LiNb2VO8 (Pmmn)

The starting structure is that of NaNb3O8 (Pmmn), with the Nb on one of its sites replaced by V, and Na replaced by Li.

VASP relaxed the atoms and the lattice in PBE+U, with PBE PAW potentials (Li_sv, O, V_pv, Nb_pv), a 520 eV cutoff, Gaussian smearing of 0.05 eV, U = 3.25 eV on V d and 6×3×2 k-points along the computed cell's own vectors. r2SCAN was run once at that geometry, with no U, from the same starting spins. The spins are collinear and spin–orbit coupling is left out, so no moment has an orbital part. An atom's moment is the part within a sphere round it, so the atoms' moments needn't add up to the cell's.

Computing times, on virtual CPUs of a shared Intel Xeon server
Method | k-points | Work | Runs | Total CPU time
PBE+U (VASP) | 6×3×2 | 1 cell of 24 atoms, relaxed | 3 | 1.9 h
r2SCAN (VASP) | 6×3×2 | 1 cell of 24 atoms, fixed geometry | 1 | 96 min
A total includes any relaxation, mostly from another method's geometry, and further runs for band edges, spin states, other properties or references, whose cells and meshes can differ.

A machine-learned potential finds that the relaxed structure, once disturbed, distorts and gains about 13 meV per atom or more. The PBE+U formation energy is against the pure elements, each relaxed by the same method but with no U on V. It includes the fitted corrections of Wang et al. (2021) that the Materials Project uses: −0.687 eV for each O and −1.700 eV for each V. In a test on known compounds, such values lay typically 0.05 eV per atom from measured enthalpies, and over 0.18 in one case of ten. It doesn't show whether the crystal is stable against other compounds.

The crystal is orthorhombic, Pmmn (No. 59, origin choice 1), with a = 3.725 Å, b = 8.760 Å, c = 9.851 Å. These and the sites are of the conventional cell, and the computed one has 24 atoms.

Element | Site | Position | Spin moment in PBE+U (μB) | Spin moment in r2SCAN (μB)
Li | 2b | 0, 1/2, 0.0608 | 0.00 | 0.00
O | 4e | 0, 0.1617, 0.8851 | 0.00 | 0.00
O | 4e | 0, 0.1497, 0.5908 | 0.00 | 0.00
O | 4e | 0, 0.1605, 0.3036 | 0.00 | 0.00
O | 2b | 1/2, 0, 0.4251 | 0.00 | 0.00
O | 2b | 1/2, 0, 0.1365 | 0.00 | 0.00
V | 2a | 0, 0, 0.4823 | 0.00 | 0.00
Nb | 4e | 0, 0.3058, 0.7569 | 0.00 | 0.00

Property | Method and value
Net spin moment of the 24-atom cell | PBE+U gives 0.00 μB, r2SCAN gives 0.01 μB
Formation energy | PBE+U gives −2.738 eV/atom
Volume | PBE+U gives 13.39 Å³ per atom

In PBE+U the state given has no atom with a moment of 0.1 μB or more, and a gap at the computed k-points. Its spins started with sizes of 3 μB on V and 0.6 μB on Nb. The crystal was first relaxed from a start with parallel spins, and one other pattern of signs was then tried at that geometry. That ended with much the same moments as the first. An order that wasn't tried may lie lower. The relaxation kept the symmetry of the atoms and their starting spins. Any distortions of under 0.02 Å were then averaged out.